Relaxed structures: Sc2C3N6

In Sc2C3N6, every Sc atom was replaced by Al or Lu. Each began in the structure of Sc2C3N6, and the atoms and the lattice relaxed within its symmetry.

Sc2C3N6 (R-3c), relaxed in LDA (VASP):
{"group": "R-3c", "cell": {"a": 5.849, "c": 28.929}, "sites": [["C", "18e", 0, 0.3001, 0.75], ["N", "36f", 0.0009, 0.4074, 0.4569], ["Sc", "12c", 0, 0, 0.165]]}

Sc2C3N6 (R-3c), relaxed in r2SCAN+SOC (our DFT code):
{"group": "R-3c", "cell": {"a": 5.959, "c": 28.96}, "sites": [["C", "18e", 0, 0.3026, 0.75], ["N", "36f", 0.0011, 0.4021, 0.457], ["Sc", "12c", 0, 0, 0.1649]]}

Sc2C3N6 (R-3c), relaxed in MS-PBEl (VASP):
{"group": "R-3c", "cell": {"a": 6.059, "c": 29.079}, "sites": [["C", "18e", 0, 0.301, 0.25], ["N", "36f", 0.0021, 0.4033, 0.9571], ["Sc", "12c", 0, 0, 0.1647]]}

Al2C3N6 (R-3c), relaxed in PBEsol (our DFT code):
{"group": "R-3c", "cell": {"a": 5.432, "c": 27.562}, "sites": [["Al", "12c", 0, 0, 0.1652], ["C", "18e", 0, 0.3123, 0.75], ["N", "36f", 0.0007, 0.3888, 0.0399]]}

Al2C3N6 (R-3c), relaxed in r2SCAN (our DFT code):
{"group": "R-3c", "cell": {"a": 5.434, "c": 27.468}, "sites": [["Al", "12c", 0, 0, 0.1652], ["C", "18e", 0, 0.3134, 0.25], ["N", "36f", 0.001, 0.3883, 0.54]]}

Al2C3N6 (R-3c), relaxed in LDA (VASP):
{"group": "R-3c", "cell": {"a": 5.357, "c": 27.484}, "sites": [["Al", "12c", 0, 0, 0.1654], ["C", "18e", 0, 0.3138, 0.25], ["N", "36f", 0.001, 0.3873, 0.5399]]}

Al2C3N6 (R-3c), relaxed in r2SCAN+SOC (our DFT code):
{"group": "R-3c", "cell": {"a": 5.432, "c": 27.468}, "sites": [["Al", "12c", 0, 0, 0.1652], ["C", "18e", 0, 0.3135, 0.75], ["N", "36f", 0.001, 0.3879, 0.04]]}

Al2C3N6 (R-3c), relaxed in MS-PBEl (VASP):
{"group": "R-3c", "cell": {"a": 5.494, "c": 27.563}, "sites": [["Al", "12c", 0, 0, 0.165], ["C", "18e", 0, 0.3117, 0.25], ["N", "36f", 0.0005, 0.3896, 0.5399]]}

Lu2C3N6 (R-3c), relaxed in HSE06 (our DFT code):
{"group": "R-3c", "cell": {"a": 6.327, "c": 29.375}, "sites": [["C", "18e", 0, 0.295, 0.25], ["Lu", "12c", 0, 0, 0.1638], ["N", "36f", 0.005, 0.4116, 0.9558]]}

Lu2C3N6 (R-3c), relaxed in r2SCAN+SOC (our DFT code):
{"group": "R-3c", "cell": {"a": 6.263, "c": 29.453}, "sites": [["C", "18e", 0, 0.2966, 0.75], ["Lu", "12c", 0, 0, 0.1641], ["N", "36f", 0.0041, 0.4097, 0.4559]]}

Lu2C3N6 (R-3c), held on the lattice of Sc2C3N6, relaxed in HSE06 (our DFT code):
{"group": "R-3c", "cell": {"a": 5.989, "c": 28.81}, "sites": [["C", "18e", 0, 0.3163, 0.25], ["Lu", "12c", 0, 0, 0.1663], ["N", "36f", 0.0028, 0.3788, 0.5422]]}

Lu2C3N6 (R-3c), held on the lattice of Sc2C3N6, relaxed in PBEsol (our DFT code):
{"group": "R-3c", "cell": {"a": 5.934, "c": 28.964}, "sites": [["C", "18e", 0, 0.3158, 0.75], ["Lu", "12c", 0, 0, 0.1667], ["N", "36f", 0.004, 0.3818, 0.0422]]}

Lu2C3N6 (R-3c), held on the lattice of Sc2C3N6, relaxed in r2SCAN (our DFT code):
{"group": "R-3c", "cell": {"a": 5.959, "c": 28.96}, "sites": [["C", "18e", 0, 0.317, 0.75], ["Lu", "12c", 0, 0, 0.1665], ["N", "36f", 0.0032, 0.3782, 0.0422]]}

Lu2C3N6 (R-3c), held on the lattice of Sc2C3N6, relaxed in r2SCAN+SOC (our DFT code):
{"group": "R-3c", "cell": {"a": 5.959, "c": 28.96}, "sites": [["C", "18e", 0, 0.3166, 0.75], ["Lu", "12c", 0, 0, 0.1664], ["N", "36f", 0.0031, 0.3788, 0.0423]]}
